Relaxed structures: MoVS4

In MoVS4, one V atom in 4 was replaced by Cr, Fe or Nb. All runs used one cell of 24 atoms, in which the atoms and the lattice relaxed.

Cr substituting for V in MoVS4 (P-6m2), 1 in 4, spin-polarized, relaxed in PBE+D3(BJ) (VASP):
{"group": "P-6m2", "cell": {"a": 6.264, "c": 11.767}, "sites": [["Cr", "1b", 0, 0, 0.5], ["Mo", "1e", "2/3", "1/3", 0], ["Mo", "3j", 0.1666, 0.3332, 0], ["S", "2g", 0, 0, 0.1333], ["S", "2i", "2/3", "1/3", 0.3723], ["S", "6n", 0.0001, 0.5, 0.1333], ["S", "6n", 0.1657, 0.3314, 0.3768], ["V", "3k", 0.5035, 0.0069, 0.5]]}

Nb substituting for V in MoVS4 (P-6m2), 1 in 4, spin-polarized, relaxed in PBE+D3(BJ) (VASP):
{"group": "P-6m2", "cell": {"a": 6.33, "c": 11.856}, "sites": [["Mo", "1e", "2/3", "1/3", 0], ["Mo", "3j", 0.1667, 0.3334, 0], ["Nb", "1b", 0, 0, 0.5], ["S", "2g", 0, 0, 0.1314], ["S", "2i", "2/3", "1/3", 0.3765], ["S", "6n", 0.172, 0.3439, 0.3715], ["S", "6n", 0.5001, 0.0002, 0.1313], ["V", "3k", 0.0021, 0.5011, 0.5]]}
